Relaxed structures: Y6InTe5

One point defect at a time was put into Y6InTe5: Y vacancy (site 1 of 2); Te vacancy (site 1 of 3). The perfect cell has 36 atoms. Its lattice was held, and the atoms relaxed.

Y6InTe5 (C2/m), relaxed in r2SCAN:
{"group": "C2/m", "cell": {"a": 7.589, "b": 13.128, "c": 7.578, "beta": 109.43}, "sites": [["In", "2a", 0, 0, 0], ["Te", "2d", 0, 0.5, 0.5], ["Te", "4g", 0, 0.3347, 0], ["Te", "4h", 0, 0.1716, 0.5], ["Y", "4i", 0.2388, 0, 0.7554], ["Y", "8j", 0.2406, 0.1608, 0.2411]]}

Y6InTe5 (C2/m), relaxed in PBEsol:
{"group": "C2/m", "cell": {"a": 7.479, "b": 12.92, "c": 7.46, "beta": 109.42}, "sites": [["In", "2a", 0, 0, 0], ["Te", "2d", 0, 0.5, 0.5], ["Te", "4g", 0, 0.3348, 0], ["Te", "4h", 0, 0.171, 0.5], ["Y", "4i", 0.2416, 0, 0.753], ["Y", "8j", 0.2431, 0.1626, 0.2433]]}

A neutral Y vacancy (site 1 of 2) in Y6InTe5 (C2/m), 36-atom cell, relaxed in r2SCAN:
35
Lattice="-1.2803 -6.5638 -7.1454 -1.2803 6.5638 -7.1454 10.1037 0 -7.1548" pbc="T T T"
Y 5.135 0 -19.652
Te 2.482 0 -17.859
Y 7.602 -4.409 -16.019
Y 3.825 -2.106 -16.008
Y 3.825 2.106 -16.008
Y 7.602 4.409 -16.019
Te 8.8 -2.139 -14.317
In 5.136 0 -14.347
Te 8.8 2.139 -14.317
Y 2.66 0 -12.602
Y 6.264 -2.12 -12.548
Y 6.264 2.12 -12.548
Te 0.059 0 -10.805
Te -0.03 -4.321 -10.723
Te 7.568 -4.33 -10.704
Te 3.762 -2.257 -10.709
Te 7.571 0 -10.698
Te 3.762 2.257 -10.709
Te -0.03 4.321 -10.723
Te 7.568 4.33 -10.704
Y 1.25 -2.093 -8.878
Y 4.936 0 -8.896
Y 1.25 2.093 -8.878
Te 2.499 -4.378 -7.156
In 10.089 0 -7.16
Te 2.499 4.378 -7.156
Te 6.31 -2.162 -7.136
In 2.509 0 -7.146
Te 6.31 2.162 -7.136
Y -0.099 -4.431 -5.415
Y 3.731 -2.115 -5.422
Y 0.053 0 -5.426
Y 3.731 2.115 -5.422
Y -0.099 4.431 -5.415
Y 2.418 0 -1.738

A neutral Y vacancy (site 1 of 2) in Y6InTe5 (C2/m), 36-atom cell, relaxed in PBEsol:
35
Lattice="-1.2635 -6.4602 -7.0347 -1.2635 6.4602 -7.0347 9.9551 0 -7.0412" pbc="T T T"
Y 5.014 0 -19.347
Te 2.439 0 -17.577
Te 6.226 -2.123 -17.519
Te 6.226 2.123 -17.519
Y 7.473 -4.322 -15.781
Y 3.74 -2.112 -15.784
Y 3.74 2.112 -15.784
Y 7.473 4.322 -15.781
Te 8.633 -2.054 -14.126
In 5.133 0 -14.141
Te 8.633 2.054 -14.126
Y 2.623 0 -12.419
Y 6.204 -2.152 -12.293
Y 6.204 2.152 -12.293
Te 0.044 0 -10.659
Te -0.035 -4.256 -10.56
Te -0.035 4.256 -10.56
Te 3.698 -2.203 -10.547
Te 7.459 0 -10.527
Te 3.698 2.203 -10.547
Y 1.214 -2.084 -8.755
Y 4.898 0 -8.764
Y 1.214 2.084 -8.755
Te 2.458 -4.312 -7.041
Te 6.216 -2.134 -7.02
In 2.47 0 -7.036
In 9.938 0 -7.047
Te 6.216 2.134 -7.02
Te 2.458 4.312 -7.041
Y -0.105 -4.315 -5.341
Y 3.688 -2.102 -5.322
Y 0.031 0 -5.315
Y 3.688 2.102 -5.322
Y -0.105 4.315 -5.341
Y 2.402 0 -1.729

A neutral Te vacancy (site 1 of 3) in Y6InTe5 (C2/m), 36-atom cell, relaxed in r2SCAN:
{"group": "C2/m", "cell": {"a": 14.518, "b": 13.128, "c": 12.38, "beta": 115.15}, "sites": [["In", "2b", 0, 0.5, 0], ["In", "4i", 0.1691, 0, 0.3347], ["Te", "4g", 0, 0.1644, 0], ["Te", "4h", 0, 0.1716, 0.5], ["Te", "4i", 0.1661, 0, 0.8337], ["Te", "8j", 0.1641, 0.3295, 0.8322], ["Te", "8j", 0.1707, 0.3307, 0.3347], ["Y", "4i", 0.0034, 0.5, 0.2453], ["Y", "4i", 0.1649, 0, 0.5744], ["Y", "4i", 0.171, 0, 0.0947], ["Y", "8j", 0.007, 0.1607, 0.2543], ["Y", "8j", 0.1624, 0.3377, 0.081], ["Y", "8j", 0.1655, 0.3438, 0.5825]]}

A neutral Te vacancy (site 1 of 3) in Y6InTe5 (C2/m), 36-atom cell, relaxed in PBEsol:
{"group": "C2/m", "cell": {"a": 14.294, "b": 12.92, "c": 12.194, "beta": 115.09}, "sites": [["In", "2b", 0, 0.5, 0], ["In", "4i", 0.1686, 0, 0.3344], ["Te", "4g", 0, 0.1644, 0], ["Te", "4h", 0, 0.1708, 0.5], ["Te", "4i", 0.1662, 0, 0.8337], ["Te", "8j", 0.1638, 0.3308, 0.8316], ["Te", "8j", 0.1716, 0.3301, 0.3351], ["Y", "4i", 0.0049, 0.5, 0.2485], ["Y", "4i", 0.165, 0, 0.5769], ["Y", "4i", 0.1703, 0, 0.0917], ["Y", "8j", 0.005, 0.1627, 0.2531], ["Y", "8j", 0.1641, 0.3358, 0.0815], ["Y", "8j", 0.1642, 0.3426, 0.5816]]}
